Relaxed structures: ZnGeN2

In ZnGeN2, every Ge atom was replaced by Si or Sn. Each began in the structure of ZnGeN2, and the atoms and the lattice relaxed within its symmetry.

ZnSnN2 (Pna21), relaxed in PBE (VASP):
{"group": "Pna2_1", "cell": {"a": 5.91, "b": 6.811, "c": 5.541}, "sites": [["N", "4a", 0.0805, 0.6241, 0.374], ["N", "4a", 0.0823, 0.1258, 0.3784], ["Sn", "4a", 0.0872, 0.125, 0.9996], ["Zn", "4a", 0.083, 0.625, 0.9991]]}

ZnSiN2 (Pna21), held on the lattice of ZnGeN2, relaxed in PBE (VASP):
{"group": "Pna2_1", "cell": {"a": 5.511, "b": 6.496, "c": 5.249}, "sites": [["N", "4a", 0.0528, 0.0958, 0.3428], ["N", "4a", 0.1146, 0.6555, 0.4092], ["Si", "4a", 0.0694, 0.1255, 0.0005], ["Zn", "4a", 0.0885, 0.6255, 0.9986]]}
